Relaxed structures: ZrGe2

In ZrGe2, every Ge atom was replaced by Cu, Ga, Sn or Pb. Each began in the structure of ZrGe2, and the atoms and the lattice relaxed within its symmetry.

ZrGe2 (started in Cmcm), relaxed in SOGGA (VASP):
{"group": "P2_1/m", "cell": {"a": 3.784, "b": 3.763, "c": 7.632, "beta": 104.34}, "sites": [["Ge", "2e", 0.2505, 0.75, 0.5004], ["Ge", "2e", 0.44, 0.25, 0.88], ["Zr", "2e", 0.1042, 0.25, 0.2082]]}

ZrGe2 (started in Cmcm), relaxed in HSE06 (our DFT code):
{"group": "P2_1/m", "cell": {"a": 3.808, "b": 3.764, "c": 7.794, "beta": 104.11}, "sites": [["Ge", "2e", 0.2497, 0.25, 0.5], ["Ge", "2e", 0.4413, 0.75, 0.8831], ["Zr", "2e", 0.1057, 0.75, 0.2113]]}

ZrGe2 (started in Cmcm), relaxed in LDA (SIESTA):
{"group": "P2_1/m", "cell": {"a": 3.778, "b": 3.755, "c": 7.677, "beta": 104.24}, "sites": [["Ge", "2e", 0.2506, 0.75, 0.5004], ["Ge", "2e", 0.4403, 0.25, 0.8804], ["Zr", "2e", 0.1047, 0.25, 0.2093]]}

ZrCu2 (Cmcm), relaxed in r2SCAN (our DFT code):
{"group": "Cmcm", "cell": {"a": 3.581, "b": 11.882, "c": 4.367}, "sites": [["Cu", "4c", 0, 0.2343, 0.75], ["Cu", "4c", 0, 0.4183, 0.25], ["Zr", "4c", 0, 0.0974, 0.25]]}

ZrCu2 (Cmcm), relaxed in PBEsol (our DFT code):
{"group": "Cmcm", "cell": {"a": 3.575, "b": 11.81, "c": 4.298}, "sites": [["Cu", "4c", 0, 0.2361, 0.25], ["Cu", "4c", 0, 0.4162, 0.75], ["Zr", "4c", 0, 0.0961, 0.75]]}

ZrCu2 (started in Cmcm), relaxed in HSE06 (our DFT code):
{"group": "P2_1/m", "cell": {"a": 3.455, "b": 4.497, "c": 6.36, "beta": 105.7}, "sites": [["Cu", "2e", 0.2299, 0.75, 0.4582], ["Cu", "2e", 0.4248, 0.25, 0.8516], ["Zr", "2e", 0.0978, 0.25, 0.1961]]}

ZrGa2 (Cmcm), relaxed in r2SCAN (our DFT code):
{"group": "Cmcm", "cell": {"a": 4.015, "b": 14.359, "c": 3.814}, "sites": [["Ga", "4c", 0, 0.2527, 0.25], ["Ga", "4c", 0, 0.4357, 0.75], ["Zr", "4c", 0, 0.0917, 0.75]]}

ZrGa2 (started in Cmcm), relaxed in SOGGA (VASP):
{"group": "P2_1/m", "cell": {"a": 4.007, "b": 3.766, "c": 7.319, "beta": 105.88}, "sites": [["Ga", "2e", 0.2537, 0.75, 0.5069], ["Ga", "2e", 0.4331, 0.25, 0.8661], ["Zr", "2e", 0.091, 0.25, 0.1822]]}

ZrGa2 (started in Cmcm), relaxed in LDA (SIESTA):
{"group": "P2_1/m", "cell": {"a": 3.973, "b": 3.75, "c": 7.319, "beta": 105.75}, "sites": [["Ga", "2e", 0.2534, 0.75, 0.5064], ["Ga", "2e", 0.4339, 0.25, 0.8679], ["Zr", "2e", 0.0913, 0.25, 0.1827]]}

ZrSn2 (Cmcm), relaxed in PBEsol (our DFT code):
{"group": "Cmcm", "cell": {"a": 4.115, "b": 15.588, "c": 4.192}, "sites": [["Sn", "4c", 0, 0.2499, 0.75], ["Sn", "4c", 0, 0.4337, 0.25], ["Zr", "4c", 0, 0.1024, 0.25]]}

ZrSn2 (started in Cmcm), relaxed in SOGGA (VASP):
{"group": "P2_1/m", "cell": {"a": 4.106, "b": 4.187, "c": 7.984, "beta": 104.87}, "sites": [["Sn", "2e", 0.2499, 0.75, 0.4995], ["Sn", "2e", 0.4332, 0.25, 0.8663], ["Zr", "2e", 0.1014, 0.25, 0.2031]]}

ZrSn2 (started in Cmcm), relaxed in HSE06 (our DFT code):
{"group": "P2_1/m", "cell": {"a": 4.144, "b": 4.18, "c": 8.173, "beta": 104.64}, "sites": [["Sn", "2e", 0.2499, 0.75, 0.4999], ["Sn", "2e", 0.434, 0.25, 0.8686], ["Zr", "2e", 0.104, 0.25, 0.2079]]}

ZrSn2 (started in Cmcm), relaxed in LDA (SIESTA):
{"group": "P2_1/m", "cell": {"a": 4.097, "b": 4.176, "c": 8.031, "beta": 104.76}, "sites": [["Sn", "2e", 0.25, 0.75, 0.4998], ["Sn", "2e", 0.4337, 0.25, 0.8676], ["Zr", "2e", 0.1022, 0.25, 0.2042]]}

ZrPb2 (Cmcm), relaxed in PBEsol (our DFT code):
{"group": "Cmcm", "cell": {"a": 4.28, "b": 15.794, "c": 4.373}, "sites": [["Pb", "4c", 0, 0.2502, 0.25], ["Pb", "4c", 0, 0.4293, 0.75], ["Zr", "4c", 0, 0.0969, 0.75]]}

ZrPb2 (started in Cmcm), relaxed in SOGGA (VASP):
{"group": "P2_1/m", "cell": {"a": 4.265, "b": 4.364, "c": 8.115, "beta": 105.17}, "sites": [["Pb", "2e", 0.2502, 0.75, 0.5003], ["Pb", "2e", 0.4289, 0.25, 0.8579], ["Zr", "2e", 0.096, 0.25, 0.1926]]}

ZrPb2 (started in Cmcm), relaxed in HSE06 (our DFT code):
{"group": "P2_1/m", "cell": {"a": 4.286, "b": 4.359, "c": 8.329, "beta": 104.88}, "sites": [["Pb", "2e", 0.2501, 0.25, 0.5006], ["Pb", "2e", 0.4292, 0.75, 0.8604], ["Zr", "2e", 0.1001, 0.75, 0.1995]]}

ZrPb2 (started in Cmcm), relaxed in LDA (SIESTA):
{"group": "P2_1/m", "cell": {"a": 4.267, "b": 4.357, "c": 8.133, "beta": 105.15}, "sites": [["Pb", "2e", 0.2503, 0.75, 0.5005], ["Pb", "2e", 0.4292, 0.25, 0.8584], ["Zr", "2e", 0.0956, 0.25, 0.192]]}

ZrCu2 (P21/m), held on the lattice of ZrGe2, relaxed in r2SCAN (our DFT code):
{"group": "P2_1/m", "cell": {"a": 3.809, "b": 3.776, "c": 7.848, "beta": 104.04}, "sites": [["Cu", "2e", 0.2504, 0.25, 0.5006], ["Cu", "2e", 0.4485, 0.75, 0.897], ["Zr", "2e", 0.096, 0.75, 0.1921]]}

ZrCu2 (P21/m), held on the lattice of ZrGe2, relaxed in PBEsol (our DFT code):
{"group": "P2_1/m", "cell": {"a": 3.793, "b": 3.769, "c": 7.689, "beta": 104.28}, "sites": [["Cu", "2e", 0.25, 0.75, 0.5], ["Cu", "2e", 0.4474, 0.25, 0.8946], ["Zr", "2e", 0.097, 0.25, 0.1941]]}

ZrCu2 (P21/m), held on the lattice of ZrGe2, relaxed in SOGGA (VASP):
{"group": "P2_1/m", "cell": {"a": 3.783, "b": 3.763, "c": 7.632, "beta": 104.34}, "sites": [["Cu", "2e", 0.25, 0.75, 0.4998], ["Cu", "2e", 0.4464, 0.25, 0.8917], ["Zr", "2e", 0.0961, 0.25, 0.1929]]}

ZrCu2 (P21/m), held on the lattice of ZrGe2, relaxed in LDA (SIESTA):
{"group": "P2_1/m", "cell": {"a": 3.778, "b": 3.755, "c": 7.676, "beta": 104.24}, "sites": [["Cu", "2e", 0.2498, 0.75, 0.4996], ["Cu", "2e", 0.4475, 0.25, 0.8956], ["Zr", "2e", 0.0956, 0.25, 0.1909]]}
